Tetragonal FeNi5Ga2N2 from first principles

FeNi5Ga2N2 was built from Fe3GaN (Pm-3m) by replacing 83.3% of the Fe by Ni in an ordered pattern.

Structure relaxed by PBE in the program Quantum ESPRESSO. Also run on that structure: LDA (VASP). Relaxed separately: the machine-learned potential PET-OMat-S.

Computing times, on virtual CPUs of a shared server
Method | k-points | One run
PBE (Quantum ESPRESSO) | 9×9×9 | 3.9 min on 16 CPUs
LDA (VASP) | 9×9×9 | not given
PET-OMat-S | n/a | under 1 s on 1 CPU
One run is the wall time to compute the 10-atom cell from scratch, at fixed geometry with those k-points, plus any analysis of its bands, orbitals and charges, which differs between methods.

The density of states is a broadened average over interpolated bands, and can be 20% or more from the value at the Fermi level itself. The spins were started parallel, and another order may lie lower.

Property | Method and value
Formation energy (eV/atom) | PBE gives −0.141, PET-OMat-S gives −0.170
Spin moment per atom (μB) | PBE gives 0.21, LDA gives 0.21
Volume per atom (Å³) | PBE gives 10.87, PET-OMat-S gives 10.80
Bulk modulus (GPa) | PET-OMat-S gives 193
Density of states within 0.4 eV of E_F (states/eV per atom) | PBE gives 0.50, LDA gives 0.56

It has no band gap in PBE, and the states at the Fermi level are mainly Ni d and Fe d.

At 0 K, PET-OMat-S finds it unstable, with imaginary vibration in a supercell of 80 atoms (down to 50i cm⁻¹). Its PBE energy of mixing from Fe3GaN and Ni3GaN in the Pm-3m structure is −17 meV/atom. That counts from a cell that was computed with no moment, though it may have one.

The crystal is tetragonal, I4/mmm (No. 139), with a = 5.376 Å, c = 7.524 Å. Its sites are N 4e (0, 0, 0.250); Ni 8f (1/4, 1/4, 1/4), 2a (0, 0, 0); Fe 2b (0, 0, 1/2); Ga 4c (0, 1/2, 0).